Cu2IrOsO6 (R-3)

Cu2IrOsO6 was built from CuOsO3 (R3c; itself made from LiOsO3 by substitution) by replacing 50% of the Os by Ir in an ordered pattern.

VASP relaxed the cell in PBE, with PBE PAW potentials (O, Cu, Os, Ir), a 520 eV cutoff, Gaussian smearing of 0.1 eV. That geometry also served for local-orbital PBE+U (GPAW; U = 5.0 eV on Cu 3d). A copy was also relaxed with the machine-learned potential SevenNet-0.

Computing times, on virtual CPUs of a shared server
Method | k-points | One run
PBE (VASP) | 7×7×7 | not given
PBE+U (GPAW) | 7×7×7 | 15 min on 2 CPUs
r2SCAN (GPAW) | 7×7×7 | 7 min on 6 CPUs
SevenNet-0 | n/a | under 1 s on 1 CPU
One run is the wall time to compute the 10-atom cell from scratch, at fixed geometry with those k-points, plus any analysis of its bands, orbitals and charges, which differs between methods.

The density of states is a broadened average over interpolated bands, and can be 20% or more from the value at the Fermi level itself.

The crystal is trigonal (R-3). Its primitive cell in POSCAR format:
Cu2IrOsO6
1.0
2.596 1.4988 4.5775
-2.596 1.4988 4.5775
0 -2.9976 4.5775
O Cu Ir Os
6 2 1 1
Direct
0.3712 0.1088 0.751
0.751 0.3712 0.1088
0.1088 0.751 0.3712
0.2379 0.6176 0.8801
0.8801 0.2379 0.6176
0.6176 0.8801 0.2379
0.7477 0.7477 0.7477
0.2412 0.2412 0.2412
0.4944 0.4944 0.4944
0.9944 0.9944 0.9944

Formation energy (eV/atom): PBE gives −0.654, SevenNet-0 gives −0.694
Volume per atom (Å³): PBE gives 10.69, SevenNet-0 gives 10.68
Bulk modulus (GPa): SevenNet-0 gives 212
Density of states within 0.4 eV of E_F (states/eV per atom): PBE gives 0.69, PBE+U gives 0.61

It has no band gap in PBE, and the states at the Fermi level are mainly Os d, O p and Cu d.

At 0 K, SevenNet-0 finds no imaginary vibration in a supercell of 80 atoms. Its PBE energy of mixing from CuOsO3 and CuIrO3 in the R-3c structure is −13 meV/atom.